Relaxed structures: BaPd5

In BaPd5, one Ba atom in 6 was replaced by Sr or La. All runs used one cell of 36 atoms, in which the atoms and the lattice relaxed.

BaPd5 (P6/mmm), relaxed in HSE06:
{"group": "P6/mmm", "cell": {"a": 5.558, "c": 4.365}, "sites": [["Ba", "1a", 0, 0, 0], ["Pd", "2c", "1/3", "2/3", 0], ["Pd", "3g", 0, 0.5, 0.5]]}

Sr substituting for Ba in BaPd5 (P6/mmm), 1 in 6, relaxed in r2SCAN:
{"group": "P6/mmm", "cell": {"a": 9.557, "c": 8.737}, "sites": [["Ba", "1b", 0, 0, 0.5], ["Ba", "2c", "1/3", "2/3", 0], ["Ba", "2d", "1/3", "2/3", 0.5], ["Pd", "6i", 0, 0.5, 0.247], ["Pd", "6j", 0, 0.3276, 0], ["Pd", "6k", 0, 0.336, 0.5], ["Pd", "12o", 0.1657, 0.3314, 0.2507], ["Sr", "1a", 0, 0, 0]]}

Sr substituting for Ba in BaPd5 (P6/mmm), 1 in 6, relaxed in PBEsol:
{"group": "P6/mmm", "cell": {"a": 9.437, "c": 8.682}, "sites": [["Ba", "1b", 0, 0, 0.5], ["Ba", "2c", "1/3", "2/3", 0], ["Ba", "2d", "1/3", "2/3", 0.5], ["Pd", "6i", 0, 0.5, 0.2478], ["Pd", "6j", 0, 0.3292, 0], ["Pd", "6k", 0, 0.3354, 0.5], ["Pd", "12o", 0.1658, 0.3316, 0.2504], ["Sr", "1a", 0, 0, 0]]}

Sr substituting for Ba in BaPd5 (P6/mmm), 1 in 6, relaxed in HSE06:
{"group": "P6/mmm", "cell": {"a": 9.589, "c": 8.742}, "sites": [["Ba", "1b", 0, 0, 0.5], ["Ba", "2c", "1/3", "2/3", 0], ["Ba", "2d", "1/3", "2/3", 0.5], ["Pd", "6i", 0, 0.5, 0.248], ["Pd", "6j", 0, 0.3295, 0], ["Pd", "6k", 0, 0.335, 0.5], ["Pd", "12o", 0.1657, 0.3315, 0.2502], ["Sr", "1a", 0, 0, 0]]}

La substituting for Ba in BaPd5 (P6/mmm), 1 in 6, relaxed in r2SCAN:
{"group": "P6/mmm", "cell": {"a": 9.535, "c": 8.771}, "sites": [["Ba", "1b", 0, 0, 0.5], ["Ba", "2c", "1/3", "2/3", 0], ["Ba", "2d", "1/3", "2/3", 0.5], ["La", "1a", 0, 0, 0], ["Pd", "6i", 0, 0.5, 0.2412], ["Pd", "6j", 0, 0.3157, 0], ["Pd", "6k", 0, 0.3414, 0.5], ["Pd", "12o", 0.1654, 0.3309, 0.2537]]}

La substituting for Ba in BaPd5 (P6/mmm), 1 in 6, relaxed in PBEsol:
{"group": "P6/mmm", "cell": {"a": 9.421, "c": 8.701}, "sites": [["Ba", "1b", 0, 0, 0.5], ["Ba", "2c", "1/3", "2/3", 0], ["Ba", "2d", "1/3", "2/3", 0.5], ["La", "1a", 0, 0, 0], ["Pd", "6i", 0, 0.5, 0.2427], ["Pd", "6j", 0, 0.3191, 0], ["Pd", "6k", 0, 0.3402, 0.5], ["Pd", "12o", 0.1654, 0.3307, 0.253]]}

La substituting for Ba in BaPd5 (P6/mmm), 1 in 6, relaxed in HSE06:
{"group": "P6/mmm", "cell": {"a": 9.576, "c": 8.752}, "sites": [["Ba", "1b", 0, 0, 0.5], ["Ba", "2c", "1/3", "2/3", 0], ["Ba", "2d", "1/3", "2/3", 0.5], ["La", "1a", 0, 0, 0], ["Pd", "6i", 0, 0.5, 0.2428], ["Pd", "6j", 0, 0.3188, 0], ["Pd", "6k", 0, 0.3398, 0.5], ["Pd", "12o", 0.1651, 0.3302, 0.2529]]}
